Relaxed structures: TiW5

Films of TiW5 with (010) faces were cut to different thicknesses. Each has the bulk's composition, and bare surfaces. Indices refer to the conventional cell of the ordered crystal (Cmmm). On the cubic axes of the simpler crystal in which Ti and W aren't told apart, (010) is of the type {110}. The in-plane lattice was held at the bulk's, and all atoms relaxed.

TiW5 (Cmmm), relaxed in PBE (GPAW):
{"group": "Cmmm", "cell": {"a": 3.176, "b": 13.483, "c": 4.498}, "sites": [["Ti", "2c", 0, 0.5, 0.5], ["W", "2a", 0, 0, 0], ["W", "4i", 0, 0.3353, 0], ["W", "4j", 0, 0.1692, 0.5]]}

The (010) surface of TiW5 (Cmmm), 6.7 Å film, relaxed in PBE (GPAW):
6
Lattice="4.4984 0 0 0 3.1758 0 0 0 17.5614" pbc="T T F"
W 2.249 1.588 6.545
W 0 0 6.607
Ti 2.249 0 8.781
W 0 1.588 8.781
W 0 0 10.954
W 2.249 1.588 11.017

The (010) surface of TiW5 (Cmmm), 13.5 Å film, relaxed in PBE (GPAW):
12
Lattice="4.4984 0 0 0 3.1758 0 0 0 24.3029" pbc="T T F"
W 0 0 6.633
W 2.249 1.588 6.567
Ti 2.249 0 8.78
W 0 1.588 8.776
W 0 0 11.017
W 2.249 1.588 11.058
W 2.249 0 13.245
W 0 1.588 13.286
W 0 0 15.527
Ti 2.249 1.588 15.523
W 2.249 0 17.736
W 0 1.588 17.67

The (010) surface of TiW5 (Cmmm), 20.2 Å film, relaxed in PBE (GPAW):
18
Lattice="4.4984 0 0 0 3.1758 0 0 0 31.0445" pbc="T T F"
W 0 0 6.626
W 2.249 1.588 6.56
Ti 2.249 0 8.774
W 0 1.588 8.771
W 0 0 11.011
W 2.249 1.588 11.054
W 2.249 0 13.242
W 0 1.588 13.296
W 0 0 15.522
Ti 2.249 1.588 15.522
W 0 1.588 17.749
W 2.249 0 17.802
W 0 0 20.033
W 2.249 1.588 19.99
Ti 2.249 0 22.27
W 0 1.588 22.274
W 0 0 24.418
W 2.249 1.588 24.484
